Crystal record: Ru2Pd4NiPtGe4 (I-42m)

Ru2Pd4NiPtGe4 was modelled from RuPd2NiGe2 (P-4m2; itself made from PdNiGe by substitution) by replacing 50% of the Ni by Pt in an ordered pattern.

We optimised the atoms and lattice with plane-wave r2SCAN, keeping the symmetry. For comparison we relaxed it with the hybrid HSE06, PBEsol and the machine-learned potential SevenNet-l3i5.

Computing times, on virtual CPUs of a shared AMD EPYC server
Method | k-points | One run
r2SCAN | 6×6×6 | 86 s on 1 CPU
PBEsol | 6×6×6 | 57 s on 1 CPU
r2SCAN+rVV10 | 6×6×6 | 60 s on 1 CPU
HSE06 | 6×6×6 | 1.9 min on 8 CPUs
SevenNet-l3i5 | n/a | under 1 s on 1 CPU
One run is the wall time to compute the 12-atom cell from scratch, at fixed geometry with those k-points, plus any analysis of its bands, orbitals and charges, which differs between methods.

The properties listed below are for a state with no moment on Ni. HSE06 tends to make a metal's bands too wide and its moments too large, so a GGA is often nearer to measurement. The density of states is a broadened average over interpolated bands, and can be 20% or more from the value at the Fermi level itself.

Property | r2SCAN | HSE06 | PBEsol | SevenNet-l3i5
Formation energy (eV/atom) | −0.285 | −0.424 | −0.306 | −0.338
Volume per atom (Å³) | 15.15 | 15.05 | 14.78 | 15.36
Bulk modulus (GPa) | n/a | n/a | 180 | 162
Density of states within 0.4 eV of E_F (states/eV per atom) | 0.69 | 0.45 | 0.76 | n/a
Shear modulus (GPa) | n/a | n/a | 34 | 25
Debye temperature from elasticity (K) | n/a | n/a | 241 | 208

It has no band gap in r2SCAN. It has none in HSE06 either.

At 0 K, r2SCAN finds a vibration that is very soft or unstable, though PBEsol finds no imaginary vibration at the zone centre.

data_Ru2Pd4NiPtGe4
_symmetry_space_group_name_H-M 'I-42m'
_symmetry_Int_Tables_number 121
_cell_length_a 5.383
_cell_length_b 5.383
_cell_length_c 12.544
_cell_angle_alpha 90
_cell_angle_beta 90
_cell_angle_gamma 90
loop_
_atom_site_label
_atom_site_fract_x
_atom_site_fract_y
_atom_site_fract_z
Pt1 0 0 0.5
Ni1 0 0 0
Ge1 0.2603 0.2603 0.3786
Ru1 0 0.5 0
Pd1 0.2422 0.2422 0.1868